Relaxed structures: La2AuGe

Films of La2AuGe with (110) faces were cut to different thicknesses. Each has the bulk's composition, and bare surfaces. Indices refer to the conventional cell of the ordered crystal (P4/mmm). The in-plane lattice was held at the bulk's, and all atoms relaxed.

The (110) surface of La2AuGe (P4/mmm), 5.1 Å film, relaxed in r2SCAN:
8
Lattice="7.5324 0 0 0 5.325 0 0 0 15.5693" pbc="T T F"
Ge 3.766 0 6.359
La 2.06 2.663 6.472
La 5.472 2.663 6.472
Au 0 0 6.914
Au 0 2.663 8.655
La 2.06 0 9.097
La 5.472 0 9.097
Ge 3.766 2.663 9.21

The (110) surface of La2AuGe (P4/mmm), 5.1 Å film, relaxed in PBEsol:
8
Lattice="7.6468 0 0 0 5.1505 0 0 0 15.5693" pbc="T T F"
La 2.037 2.575 6.44
La 5.609 2.575 6.44
Ge 3.823 0 6.478
Au 0 0 6.936
Au 0 2.575 8.633
La 2.037 0 9.129
La 5.609 0 9.129
Ge 3.823 2.575 9.091

The (110) surface of La2AuGe (P4/mmm), 7.7 Å film, relaxed in r2SCAN:
12
Lattice="7.5324 0 0 0 5.325 0 0 0 18.1386" pbc="T T F"
Ge 3.766 0 6.181
La 2.058 2.663 6.49
La 5.475 2.663 6.49
Au 0 0 6.752
La 2.001 0 9.069
La 5.531 0 9.069
Au 0 2.663 9.069
Ge 3.766 2.663 9.069
Au 0 0 11.387
La 2.058 2.663 11.648
La 5.475 2.663 11.648
Ge 3.766 0 11.957

The (110) surface of La2AuGe (P4/mmm), 7.7 Å film, relaxed in PBEsol:
12
Lattice="7.6468 0 0 0 5.1505 0 0 0 18.1386" pbc="T T F"
Ge 3.823 0 6.248
La 2.076 2.575 6.529
La 5.571 2.575 6.529
Au 0 0 6.81
La 2.027 0 9.069
La 5.62 0 9.069
Au 0 2.575 9.069
Ge 3.823 2.575 9.069
Au 0 0 11.328
La 2.076 2.575 11.609
La 5.571 2.575 11.609
Ge 3.823 0 11.891

The (110) surface of La2AuGe (P4/mmm), 10.3 Å film, relaxed in r2SCAN:
16
Lattice="7.5324 0 0 0 5.325 0 0 0 20.7079" pbc="T T F"
Ge 3.766 0 6.12
La 2.047 2.663 6.416
La 5.485 2.663 6.416
Au 0 0 6.724
Au 0 2.663 8.949
Ge 3.766 2.663 8.961
La 2.003 0 9.06
La 5.53 0 9.06
La 2.003 2.663 11.648
La 5.53 2.663 11.648
Ge 3.766 0 11.747
Au 0 0 11.759
Au 0 2.663 13.984
La 2.047 0 14.292
La 5.485 0 14.292
Ge 3.766 2.663 14.588

The (110) surface of La2AuGe (P4/mmm), 10.3 Å film, relaxed in PBEsol:
16
Lattice="7.6468 0 0 0 5.1505 0 0 0 20.7079" pbc="T T F"
Ge 3.823 0 6.242
La 2.052 2.575 6.478
La 5.595 2.575 6.478
Au 0 0 6.817
Au 0 2.575 8.927
Ge 3.823 2.575 8.972
La 2.016 0 9.106
La 5.631 0 9.106
La 2.016 2.575 11.602
La 5.631 2.575 11.602
Ge 3.823 0 11.736
Au 0 0 11.781
Au 0 2.575 13.891
La 2.052 0 14.23
La 5.595 0 14.23
Ge 3.823 2.575 14.466
